Relaxed structures: SrAg9Zn3

One point defect at a time was put into SrAg9Zn3: Zn vacancy (10-fold site); O interstitial. The perfect cell has 26 atoms. Its lattice was held, and the atoms relaxed.

SrAg9Zn3 (C2/m), relaxed in r2SCAN:
{"group": "C2/m", "cell": {"a": 5.285, "b": 13.529, "c": 7.01, "beta": 109.16}, "sites": [["Ag", "2c", 0, 0, 0.5], ["Ag", "8j", 0.093, 0.3879, 0.2201], ["Ag", "8j", 0.1537, 0.1791, 0.3464], ["Sr", "2a", 0, 0, 0], ["Zn", "2d", 0, 0.5, 0.5], ["Zn", "4e", 0.25, 0.25, 0]]}

SrAg9Zn3 (started in C2/m), relaxed in PBEsol (doubtful: it relaxed to a cell whose proportions differ from the given one's by over 8%):
{"group": "P-1", "cell": {"a": 5.238, "b": 6.935, "c": 7.181, "alpha": 83.08, "beta": 68.61, "gamma": 70.7}, "sites": [["Ag", "1c", 0, 0.5, 0], ["Ag", "2i", 0.0236, 0.3471, 0.642], ["Ag", "2i", 0.2936, 0.2197, 0.2241], ["Ag", "2i", 0.3344, 0.6528, 0.6421], ["Ag", "2i", 0.4822, 0.7803, 0.224], ["Sr", "1a", 0, 0, 0], ["Zn", "1b", 0, 0, 0.5], ["Zn", "1e", 0.5, 0.5, 0], ["Zn", "1f", 0.5, 0, 0.5]]}

SrAg9Zn3 (started in C2/m), relaxed in r2SCAN+D4:
{"group": "P-1", "cell": {"a": 5.259, "b": 6.985, "c": 7.227, "alpha": 83.11, "beta": 68.66, "gamma": 70.75}, "sites": [["Ag", "1c", 0, 0.5, 0], ["Ag", "2i", 0.0241, 0.3465, 0.642], ["Ag", "2i", 0.295, 0.2195, 0.2235], ["Ag", "2i", 0.3338, 0.6536, 0.6419], ["Ag", "2i", 0.4816, 0.7805, 0.2236], ["Sr", "1a", 0, 0, 0], ["Zn", "1b", 0, 0, 0.5], ["Zn", "1e", 0.5, 0.5, 0], ["Zn", "1f", 0.5, 0, 0.5]]}

A neutral Zn vacancy (10-fold site) in SrAg9Zn3 (C2/m), 26-atom cell, relaxed in r2SCAN:
25
Lattice="-2.9851 0 -6.6219 -2.6426 6.7643 0.0001 7.5855 0 -6.6224" pbc="T T T"
Ag 1.972 4.342 -10.96
Ag 4.633 2.428 -10.948
Ag 3.45 0 -9.933
Zn -1.839 6.748 -9.911
Ag 2.286 2.422 -8.906
Ag -0.375 4.337 -8.918
Ag 4.968 1.522 -8.066
Ag -0.355 1.574 -8.082
Ag 2.306 5.235 -8.09
Ag -2.967 5.207 -8.049
Sr -2.954 0.009 -6.622
Zn -4.234 3.371 -6.618
Zn 0.907 3.394 -6.626
Zn 3.622 3.382 -6.622
Sr -0.374 6.756 -6.622
Ag 4.937 1.529 -5.155
Ag -0.361 1.558 -5.194
Ag -2.972 5.19 -5.162
Ag 2.275 5.243 -5.178
Ag 2.314 2.423 -4.327
Ag -0.334 4.326 -4.329
Zn -1.489 0.016 -3.333
Ag 1.15 0 -3.311
Ag -0.008 2.438 -2.293
Ag -2.657 4.341 -2.295

A neutral Zn vacancy (10-fold site) in SrAg9Zn3 (C2/m), 26-atom cell, relaxed in PBEsol (doubtful: it relaxed to a cell whose proportions differ from the given one's by over 8%):
25
Lattice="-2.9529 0 -6.5427 -2.6192 6.6867 0.0024 7.5241 0 -6.5525" pbc="T T T"
Ag 4.609 2.397 -10.817
Ag 1.979 4.293 -10.833
Ag 3.428 0 -9.821
Zn -1.815 6.682 -9.795
Ag 2.258 2.393 -8.807
Ag -0.372 4.29 -8.824
Ag 4.922 1.504 -7.98
Ag -0.361 1.557 -7.982
Ag -2.938 5.15 -7.957
Ag 2.286 5.175 -7.994
Zn 0.883 3.369 -6.551
Sr -2.923 0.008 -6.542
Zn -4.169 3.318 -6.537
Zn 3.595 3.343 -6.549
Sr -0.363 6.679 -6.546
Ag -0.349 1.536 -5.131
Ag 4.905 1.512 -5.104
Ag -2.926 5.13 -5.105
Ag 2.269 5.183 -5.118
Ag 2.301 2.394 -4.28
Ag -0.319 4.281 -4.27
Zn -1.472 0.004 -3.293
Ag 1.143 0 -3.274
Ag -0.015 2.405 -2.275
Ag -2.635 4.293 -2.265

A neutral Zn vacancy (10-fold site) in SrAg9Zn3 (C2/m), 26-atom cell, relaxed in r2SCAN+D4:
25
Lattice="-2.9639 0 -6.591 -2.6297 6.7313 0.0028 7.555 0 -6.6021" pbc="T T T"
Ag 4.628 2.416 -10.91
Ag 1.982 4.322 -10.917
Ag 3.443 0 -9.895
Zn -1.82 6.719 -9.866
Ag 2.275 2.41 -8.87
Ag -0.371 4.315 -8.877
Ag 2.301 5.214 -8.053
Ag 4.949 1.51 -8.035
Ag -0.352 1.563 -8.04
Ag -2.944 5.185 -8.008
Sr -2.934 0.007 -6.592
Zn -4.203 3.351 -6.587
Zn 0.905 3.381 -6.598
Zn 3.61 3.366 -6.598
Sr -0.364 6.724 -6.593
Ag -0.354 1.546 -5.176
Ag 2.272 5.221 -5.161
Ag 4.92 1.518 -5.143
Ag -2.946 5.168 -5.144
Ag 2.312 2.411 -4.311
Ag -0.325 4.305 -4.312
Zn -1.478 0.013 -3.319
Ag 1.148 0 -3.298
Ag -0.009 2.426 -2.281
Ag -2.646 4.32 -2.283

A neutral O interstitial in SrAg9Zn3 (C2/m), 26-atom cell, relaxed in r2SCAN:
27
Lattice="-2.9851 0 -6.6219 -2.6426 6.7643 0.0001 7.5855 0 -6.6224" pbc="T T T"
Ag 4.628 2.454 -10.993
Ag 2 4.399 -10.969
Zn 3.421 6.711 -10.008
Ag 3.432 0 -9.933
Zn 0.801 0.054 -9.859
Ag 2.222 2.365 -8.897
Ag -0.406 4.311 -8.874
Ag 4.963 1.697 -8.266
Ag 2.281 5.063 -8.228
Ag -2.99 5.287 -8.067
Ag -0.402 1.466 -8.013
O 4.925 0 -6.622
Sr 7.317 0.016 -6.635
Zn 0.962 3.301 -6.616
Zn -1.682 3.382 -6.622
Zn 3.603 3.382 -6.622
Zn -4.326 3.464 -6.628
Sr -0.11 6.748 -6.61
Ag -0.374 1.477 -5.177
Ag -2.962 5.298 -5.231
Ag 4.926 1.701 -5.017
Ag 2.244 5.067 -4.979
Ag 2.277 2.367 -4.293
Ag -0.387 4.316 -4.331
Ag 1.132 0 -3.311
Ag 0.009 2.449 -2.291
Ag -2.655 4.397 -2.329

A neutral O interstitial in SrAg9Zn3 (C2/m), 26-atom cell, relaxed in PBEsol (doubtful: it relaxed to a cell whose proportions differ from the given one's by over 8%):
27
Lattice="-2.9529 0 -6.5427 -2.6192 6.6867 0.0024 7.5241 0 -6.5525" pbc="T T T"
Ag 4.6 2.425 -10.865
Ag 1.999 4.345 -10.837
Zn 3.401 6.643 -9.879
Zn 0.8 0.043 -9.761
Ag 3.411 0 -9.822
Ag 2.203 2.341 -8.803
Ag -0.398 4.261 -8.776
Ag 4.916 1.675 -8.161
Ag 2.26 5.012 -8.123
Ag -2.961 5.221 -7.973
Ag -0.392 1.448 -7.922
O 4.887 0 -6.55
Sr 7.28 0.013 -6.562
Zn -4.28 3.42 -6.55
Zn -1.661 3.343 -6.544
Zn 0.957 3.267 -6.538
Zn 3.577 3.343 -6.549
Sr -0.126 6.673 -6.536
Ag -2.931 5.239 -5.166
Ag -0.361 1.466 -5.115
Ag 4.895 1.675 -4.975
Ag 2.239 5.012 -4.937
Ag -0.371 4.273 -4.274
Ag 2.27 2.339 -4.24
Ag 1.125 0 -3.274
Ag 0.002 2.414 -2.271
Ag -2.64 4.348 -2.306

A neutral O interstitial in SrAg9Zn3 (C2/m), 26-atom cell, relaxed in r2SCAN+D4:
27
Lattice="-2.9639 0 -6.591 -2.6297 6.7313 0.0028 7.555 0 -6.6021" pbc="T T T"
Ag 4.621 2.44 -10.95
Ag 2.008 4.379 -10.925
Zn 3.415 6.682 -9.964
Ag 3.425 0 -9.895
Zn 0.806 0.049 -9.823
Ag 2.213 2.353 -8.862
Ag -0.4 4.291 -8.837
Ag 4.943 1.687 -8.232
Ag 2.275 5.041 -8.192
Ag -0.392 1.455 -7.977
Ag -2.969 5.263 -8.027
O 4.907 0 -6.599
Sr 7.299 0.016 -6.614
Zn 0.964 3.286 -6.588
Zn -4.298 3.445 -6.597
Zn -1.667 3.366 -6.593
Zn 3.592 3.366 -6.598
Sr -0.114 6.715 -6.582
Ag -0.365 1.468 -5.158
Ag -2.942 5.276 -5.208
Ag 4.91 1.691 -5.004
Ag 2.242 5.044 -4.964
Ag 2.275 2.353 -4.277
Ag -0.376 4.297 -4.311
Ag 1.13 0 -3.298
Ag 0.005 2.434 -2.283
Ag -2.646 4.378 -2.317
